Tetragonal Au5GeSb from first principles

Au5GeSb was derived from Au5SiSb (P4/mmm) by replacing Si by Ge.

How was it computed?
Structure relaxed by PBEsol in our DFT code. Relaxed separately: the machine-learned potential MACE-MPA-0.

Computing times, on virtual CPUs of a shared AMD EPYC server
Method | k-points | One run
PBEsol (our DFT code) | 8×8×5 | 28 s on 1 CPU
r2SCAN (our DFT code) | 8×8×5 | 53 s on 1 CPU
HSE06 (our DFT code) | 7×7×4 | 54 s on 4 CPUs
MACE-MPA-0 | n/a | under 1 s on 1 CPU
One run is the wall time to compute the 7-atom cell from scratch, at fixed geometry with those k-points, plus any analysis of its bands, orbitals and charges, which differs between methods.

The resistivity is only the part that phonons cause in a perfect, ordered crystal, by the Boltzmann equation with harmonic phonons and no thermal expansion. In tests, half of 74 compounds measured 1.1 to 2 times r2SCAN's value, or 1.2 to 2.1 times PBEsol's, in part from their defects. A quarter measured more, carbides often several times as much, and a few about a third less than was computed. Spin-orbit coupling is left out, and can matter with Au: in tests with Ta, W, Re, Ir and Pt, leaving it out put the resistivity 4 to 36% low. The mean over directions is the inverse of the mean conductivity, and is near a polycrystal's value.

Where are the atoms?
The crystal is tetragonal (P4/mmm). Its primitive cell in POSCAR format:
Au5GeSb
1.0
4.4114 0 0
0 4.4114 0
0 0 6.8218
Ge Sb Au
1 1 5
Direct
0 0 0.5
0.5 0.5 0
0 0 0
0 0.5 0.2862
0 0.5 0.7138
0.5 0 0.2862
0.5 0 0.7138

What does the calculation predict?
Property | Method and value
Formation energy (eV/atom) | PBEsol gives 0.030, MACE-MPA-0 gives 0.045
Volume per atom (Å³) | PBEsol gives 18.97, MACE-MPA-0 gives 20.01
Resistivity from phonons at 300 K (mean over directions), in μΩ cm | PBEsol gives 29.0
Bulk modulus (GPa) | PBEsol gives 123, MACE-MPA-0 gives 95

It has no band gap in PBEsol, and the states at the Fermi level are mainly Au d, Au s and Sb p. It has none in HSE06 either. VdW-DF2 in the program VASP disagrees on the volume per atom, giving 23.08 Å³.

What is known of its stability?
At 0 K, PBEsol finds no imaginary vibration in a supercell of 126 atoms. In PBEsol it is unstable against its elements.